Relaxed structures: Ti3Cr2C2N3

In Ti3Cr2C2N3, every Ti atom was replaced by V, Zr or Hf. Each began in the structure of Ti3Cr2C2N3, and the atoms and the lattice relaxed within its symmetry.

Hf3Cr2C2N3 (R3m), held on the lattice of Ti3Cr2C2N3, spin-polarized, relaxed in PBEsol (VASP) (doubtful):
{"group": "R3m", "cell": {"a": 2.972, "c": 35.803}, "sites": [["C", "3a", 0, 0, 0.5023], ["C", "3a", 0, 0, 0.9107], ["Cr", "3a", 0, 0, 0.6056], ["Cr", "3a", 0, 0, 0.9934], ["Hf", "3a", 0, 0, 0.2061], ["Hf", "3a", 0, 0, 0.3928], ["Hf", "3a", 0, 0, 0.7995], ["N", "3a", 0, 0, 0.0954], ["N", "3a", 0, 0, 0.3024], ["N", "3a", 0, 0, 0.6917]]}
